Crystal record: VW3Ge2Si6 (C2/m)

The starting structure is that of WSi2 (I4/mmm), with 1/4 of the Si replaced by Ge and 1/4 of the W replaced by V in one ordered arrangement.

The DFT code relaxed the cell in PBEsol, with the DFT code's soft PAW datasets, plane waves to 420 eV, Gaussian smearing of 0.1 eV. A copy was also relaxed with the machine-learned potential PET-OMAD-S and r2SCAN.

Computing times, on virtual CPUs of a shared Intel Xeon (Granite Rapids) server
Method | k-points | One run
PBEsol | 8×8×4 | 98 s on 2 CPUs
r2SCAN | 8×8×4 | 2.3 min on 2 CPUs
PET-OMAD-S | n/a | under 1 s on 1 CPU
One run is the wall time to compute the 12-atom cell from scratch, at fixed geometry with those k-points, plus any analysis of its bands, orbitals and charges, which differs between methods.

The density of states is a broadened average over interpolated bands, and can be 20% or more from the value at the Fermi level itself.

Monoclinic, C2/m (No. 12), with a = 7.903 Å, b = 4.542 Å, c = 9.068 Å, β = 90.1°
Si 4i (0.335, 0, 0.003), 4i (0.163, 0, 0.254), 4i (0.336, 0, 0.497)
V 2c (0, 0, 1/2)
Ge 4i (0.166, 0, 0.745)
W 2a (0, 0, 0), 4i (0.500, 0, 0.249)

At 0 K, PBEsol finds no imaginary vibration at the zone centre.

Property | PBEsol | PET-OMAD-S | r2SCAN
Formation energy (eV/atom) | −0.357 | −0.354 | −0.213
Volume per atom (Å³) | 13.56 | 13.57 | 13.64
Bulk modulus (GPa) | 210 | 199 | n/a
Density of states within 0.4 eV of E_F (states/eV per atom) | 0.26 | n/a | 0.24
Shear modulus (GPa) | 163 | 155 | n/a
Highest phonon at Γ (cm⁻¹) | 411 | 398 | n/a

It has no band gap in PBEsol, and the states at the Fermi level are mainly W d and V d.